Relaxed structures: SnGeSiN4

Shear strain was applied to SnGeSiN4 between [010] and [001]. The strain is the decrease of the right angle between them, in hundredths of a radian. Indices refer to the conventional cell of the ordered crystal (Pm). Only the atoms relaxed in the strained cells.

SnGeSiN4 (Pm), relaxed in PBE (VASP):
{"group": "Pm", "cell": {"a": 8.161, "b": 3.152, "c": 8.217, "beta": 118.4}, "sites": [["Ge", "1a", 0.4134, 0, 0.186], ["Ge", "1a", 0.8436, 0, 0.2477], ["N", "1a", 0.2923, 0, 0.3346], ["N", "1a", 0.6719, 0, 0.3364], ["N", "1a", 0.7057, 0, 0.9943], ["N", "1a", 0.9886, 0, 0.6973], ["N", "1b", 0.3239, 0.5, 0.6455], ["N", "1b", 0.348, 0.5, 0.0446], ["N", "1b", 0.6826, 0.5, 0.6251], ["N", "1b", 0.9885, 0.5, 0.3181], ["Si", "1a", 0.7499, 0, 0.5725], ["Si", "1b", 0.2332, 0.5, 0.4057], ["Sn", "1b", 0.1561, 0.5, 0.7651], ["Sn", "1b", 0.6023, 0.5, 0.8273]]}

SnGeSiN4 (Pm), +1.8% shear strain between [010] and [001], relaxed in PBE (VASP):
14
Lattice="-0.0349 -3.8814 7.1795 -3.152 -0.0284 0 -0.039 -4.3356 -7.1794" pbc="T T T"
N -1.597 -5.333 -4.682
Ge -3.18 -4.44 -4.212
N -3.169 -4.208 -2.356
N -1.59 -1.863 -2.279
Si -3.161 -2.571 -1.796
Ge -0.065 -5.575 -1.123
N -1.642 -5.574 -0.082
N -3.155 -2.47 -0.082
Sn -1.576 -2.551 1.121
Si -1.645 -5.802 1.674
N -0.063 -6.602 2.099
N -1.667 -4.183 2.325
Sn -1.608 -3.772 4.324
N -0.039 -2.786 5.067

SnGeSiN4 (Pm), +3.6% shear strain between [010] and [001], relaxed in PBE (VASP):
14
Lattice="-0.0699 -3.8814 7.1795 -3.152 -0.0567 0 -0.078 -4.3356 -7.1794" pbc="T T T"
N -1.618 -5.346 -4.684
Ge -3.207 -4.469 -4.212
N -3.187 -4.239 -2.355
N -1.605 -1.879 -2.281
Si -3.171 -2.6 -1.796
Ge -0.132 -5.576 -1.123
N -1.71 -5.59 -0.081
N -3.157 -2.496 -0.083
Sn -1.575 -2.566 1.121
Si -1.713 -5.815 1.675
N -0.126 -6.599 2.102
N -1.755 -4.194 2.325
Sn -1.641 -3.787 4.324
N -0.08 -2.788 5.068

SnGeSiN4 (Pm), +5.4% shear strain between [010] and [001], relaxed in PBE (VASP):
14
Lattice="-0.1048 -3.8814 7.1795 -3.152 -0.0851 0 -0.1171 -4.3356 -7.1794" pbc="T T T"
N -1.638 -5.358 -4.688
Ge -3.234 -4.496 -4.213
N -3.205 -4.271 -2.355
N -1.619 -1.896 -2.283
Si -3.18 -2.631 -1.796
Ge -0.199 -5.578 -1.123
N -1.778 -5.607 -0.079
N -3.159 -2.52 -0.083
Sn -1.573 -2.583 1.122
Si -1.782 -5.827 1.677
N -0.188 -6.595 2.105
N -1.841 -4.203 2.324
Sn -1.675 -3.802 4.324
N -0.121 -2.79 5.069
